Relaxed structures: Pb3Sn2HgTe6

In Pb3Sn2HgTe6, one Te atom in 18 (next to 3 Pb and 3 Sn) was replaced by Sb or Bi. All runs used one cell of 36 atoms, in which the atoms and the lattice relaxed.

Pb3Sn2HgTe6 (P-1), relaxed in PBEsol:
{"group": "P-1", "cell": {"a": 4.46, "b": 8.912, "c": 10.025, "alpha": 103.12, "beta": 102.7, "gamma": 90.05}, "sites": [["Hg", "1c", 0, 0.5, 0], ["Pb", "1a", 0, 0, 0], ["Pb", "2i", 0.332, 0.6662, 0.6641], ["Sn", "2i", 0.3345, 0.1691, 0.6691], ["Te", "2i", 0.164, 0.5871, 0.3284], ["Te", "2i", 0.1687, 0.0778, 0.3372], ["Te", "2i", 0.4978, 0.262, 0.9967]]}

Pb3Sn2HgTe6 (P-1), relaxed in r2SCAN:
{"group": "P-1", "cell": {"a": 4.518, "b": 9.029, "c": 10.188, "alpha": 102.97, "beta": 102.75, "gamma": 90.1}, "sites": [["Hg", "1c", 0, 0.5, 0], ["Pb", "1a", 0, 0, 0], ["Pb", "2i", 0.3324, 0.6662, 0.6647], ["Sn", "2i", 0.3345, 0.1693, 0.6688], ["Te", "2i", 0.1657, 0.5882, 0.3319], ["Te", "2i", 0.168, 0.0778, 0.3361], ["Te", "2i", 0.4983, 0.2615, 0.9951]]}

Sb substituting for Te (next to 3 Pb and 3 Sn) in Pb3Sn2HgTe6 (P-1), 1 in 18, relaxed in PBEsol:
36
Lattice="2.0358 -4.4537 -8.6429 9.7617 2.2432 -0.0397 -2.0563 -8.9151 8.6419" pbc="T T T"
Pb 2.095 -4.46 -8.619
Sn 8.117 -4.442 -7.224
Te 11.216 -4.442 -6.411
Pb 4.583 -6.629 -5.781
Pb 4.633 -2.272 -5.807
Te 7.757 -2.214 -5.113
Hg 10.759 -6.666 -4.358
Hg 10.768 -2.211 -4.358
Te 4.036 -8.923 -3.583
Te 4.039 -4.44 -3.569
Pb 7.149 -4.436 -2.916
Te 0.558 -6.673 -2.251
Te 0.584 -2.226 -2.261
Sn 3.557 -6.68 -1.478
Sn 3.556 -2.168 -1.416
Te 6.603 -11.137 -0.71
Te 6.618 -6.67 -0.706
Te 6.624 -2.211 -0.69
Pb -0.007 -8.913 -0.003
Pb -0.003 -4.45 0.009
Te 3.131 -8.915 0.641
Sb 3.138 0.006 0.647
Te 3.133 -4.455 0.658
Sn 6.176 -8.901 1.422
Sn 6.179 -4.438 1.436
Te 9.182 -8.889 2.224
Te 9.194 -4.453 2.208
Pb 2.587 -6.683 2.87
Te 5.707 -6.677 3.533
Te 5.719 -2.211 3.542
Hg -1.026 -8.912 4.321
Te 2.011 -8.916 5.06
Pb 5.117 -8.903 5.731
Pb 5.105 -4.45 5.728
Te -1.471 -6.687 6.363
Sn 1.519 -6.754 7.206

Bi substituting for Te (next to 3 Pb and 3 Sn) in Pb3Sn2HgTe6 (P-1), 1 in 18, relaxed in PBEsol:
36
Lattice="2.0341 -4.4598 -8.6524 9.7754 2.2391 -0.031 -2.0448 -8.9266 8.6534" pbc="T T T"
Pb 2.038 -4.465 -8.632
Sn 8.195 -4.454 -7.206
Te 11.243 -4.454 -6.401
Pb 4.595 -6.674 -5.768
Pb 4.617 -2.238 -5.773
Te 7.762 -2.219 -5.118
Hg 10.754 -6.691 -4.352
Hg 10.758 -2.215 -4.344
Te 4.053 -8.938 -3.584
Te 4.051 -4.453 -3.58
Pb 7.17 -4.445 -2.913
Te 0.568 -6.683 -2.251
Te 0.592 -2.23 -2.257
Sn 3.563 -6.686 -1.466
Sn 3.569 -2.227 -1.46
Te 6.618 -11.153 -0.709
Te 6.638 -6.682 -0.704
Te 6.645 -2.218 -0.684
Pb -0.005 -8.922 0.005
Pb -0.002 -4.464 0.008
Te 3.147 -8.923 0.642
Bi 3.148 0.003 0.648
Te 3.145 -4.47 0.663
Sn 6.191 -8.911 1.435
Sn 6.196 -4.452 1.44
Te 9.206 -8.901 2.242
Te 9.217 -4.468 2.223
Pb 2.594 -6.704 2.868
Te 5.713 -6.687 3.543
Te 5.734 -2.219 3.553
Hg 8.735 -6.686 4.296
Te 2.033 -8.924 5.077
Pb 5.141 -8.923 5.744
Pb 5.133 -4.459 5.742
Te -1.46 -6.696 6.371
Sn 1.524 -6.717 7.183
